Relaxed structures: Hf2RhZn

Films of Hf2RhZn with (110) faces were cut to different thicknesses. Each has the bulk's composition, and bare surfaces. The in-plane lattice was held at the bulk's, and all atoms relaxed.

Hf2RhZn (P4/mmm), relaxed in PBEsol:
{"group": "P4/mmm", "cell": {"a": 3.282, "c": 6.361}, "sites": [["Hf", "2g", 0, 0, 0.245], ["Rh", "1c", 0.5, 0.5, 0], ["Zn", "1d", 0.5, 0.5, 0.5]]}

The (110) surface of Hf2RhZn (P4/mmm), 4.6 Å film, relaxed in r2SCAN:
8
Lattice="6.4223 0 0 0 4.6645 0 0 0 15.3207" pbc="T T F"
Zn 3.211 0 6.369
Hf 1.552 2.332 6.55
Hf 4.871 2.332 6.55
Rh 0 0 6.683
Rh 0 2.332 8.638
Hf 1.552 0 8.771
Hf 4.871 0 8.771
Zn 3.211 2.332 8.952

The (110) surface of Hf2RhZn (P4/mmm), 4.6 Å film, relaxed in PBEsol:
8
Lattice="6.3606 0 0 0 4.6409 0 0 0 15.3207" pbc="T T F"
Zn 3.18 0 6.378
Hf 1.538 2.32 6.561
Hf 4.823 2.32 6.561
Rh 0 0 6.673
Rh 0 2.32 8.648
Hf 1.538 0 8.76
Hf 4.823 0 8.76
Zn 3.18 2.32 8.943

The (110) surface of Hf2RhZn (P4/mmm), 7.0 Å film, relaxed in r2SCAN:
12
Lattice="6.4223 0 0 0 4.6645 0 0 0 17.6413" pbc="T T F"
Zn 3.211 0 6.335
Hf 1.537 2.332 6.498
Hf 4.885 2.332 6.498
Rh 0 0 6.726
Hf 1.608 0 8.821
Hf 4.814 0 8.821
Rh 0 2.332 8.821
Zn 3.211 2.332 8.821
Rh 0 0 10.915
Hf 1.537 2.332 11.143
Hf 4.885 2.332 11.143
Zn 3.211 0 11.306

The (110) surface of Hf2RhZn (P4/mmm), 7.0 Å film, relaxed in PBEsol:
12
Lattice="6.3606 0 0 0 4.6409 0 0 0 17.6413" pbc="T T F"
Zn 3.18 0 6.337
Hf 1.524 2.32 6.526
Hf 4.837 2.32 6.526
Rh 0 0 6.735
Hf 1.6 0 8.821
Hf 4.761 0 8.821
Rh 0 2.32 8.821
Zn 3.18 2.32 8.821
Rh 0 0 10.906
Hf 1.524 2.32 11.115
Hf 4.837 2.32 11.115
Zn 3.18 0 11.305

The (110) surface of Hf2RhZn (P4/mmm), 9.3 Å film, relaxed in r2SCAN:
16
Lattice="6.4223 0 0 0 4.6645 0 0 0 19.962" pbc="T T F"
Zn 3.211 0 6.331
Hf 1.548 2.332 6.501
Hf 4.874 2.332 6.501
Rh 0 0 6.703
Hf 1.599 0 8.792
Hf 4.824 0 8.792
Rh 0 2.332 8.814
Zn 3.211 2.332 8.804
Rh 0 0 11.148
Zn 3.211 0 11.157
Hf 1.599 2.332 11.17
Hf 4.824 2.332 11.17
Rh 0 2.332 13.259
Hf 1.548 0 13.461
Hf 4.874 0 13.461
Zn 3.211 2.332 13.631

The (110) surface of Hf2RhZn (P4/mmm), 9.3 Å film, relaxed in PBEsol:
16
Lattice="6.3606 0 0 0 4.6409 0 0 0 19.962" pbc="T T F"
Zn 3.18 0 6.354
Hf 1.531 2.32 6.538
Hf 4.829 2.32 6.538
Rh 0 0 6.7
Hf 1.582 0 8.804
Hf 4.778 0 8.804
Rh 0 2.32 8.814
Zn 3.18 2.32 8.816
Rh 0 0 11.148
Zn 3.18 0 11.146
Hf 1.582 2.32 11.158
Hf 4.778 2.32 11.158
Rh 0 2.32 13.262
Hf 1.531 0 13.424
Hf 4.829 0 13.424
Zn 3.18 2.32 13.608

The (110) surface of Hf2RhZn (P4/mmm), 11.6 Å film, relaxed in r2SCAN:
20
Lattice="6.4223 0 0 0 4.6645 0 0 0 22.2826" pbc="T T F"
Zn 3.211 0 6.369
Hf 1.542 2.332 6.493
Hf 4.88 2.332 6.493
Rh 0 0 6.685
Hf 1.589 0 8.802
Hf 4.834 0 8.802
Rh 0 2.332 8.759
Zn 3.211 2.332 8.808
Rh 0 0 11.141
Zn 3.211 0 11.141
Hf 1.582 2.332 11.141
Hf 4.84 2.332 11.141
Hf 1.589 0 13.481
Hf 4.834 0 13.481
Rh 0 2.332 13.523
Zn 3.211 2.332 13.474
Rh 0 0 15.598
Hf 1.542 2.332 15.79
Hf 4.88 2.332 15.79
Zn 3.211 0 15.913

The (110) surface of Hf2RhZn (P4/mmm), 11.6 Å film, relaxed in PBEsol:
20
Lattice="6.3606 0 0 0 4.6409 0 0 0 22.2826" pbc="T T F"
Zn 3.18 0 6.393
Hf 1.529 2.32 6.532
Hf 4.831 2.32 6.532
Rh 0 0 6.691
Hf 1.572 0 8.821
Hf 4.789 0 8.821
Rh 0 2.32 8.759
Zn 3.18 2.32 8.827
Rh 0 0 11.141
Zn 3.18 0 11.141
Hf 1.562 2.32 11.141
Hf 4.799 2.32 11.141
Hf 1.572 0 13.461
Hf 4.789 0 13.461
Rh 0 2.32 13.524
Zn 3.18 2.32 13.456
Rh 0 0 15.591
Hf 1.529 2.32 15.75
Hf 4.831 2.32 15.75
Zn 3.18 0 15.89
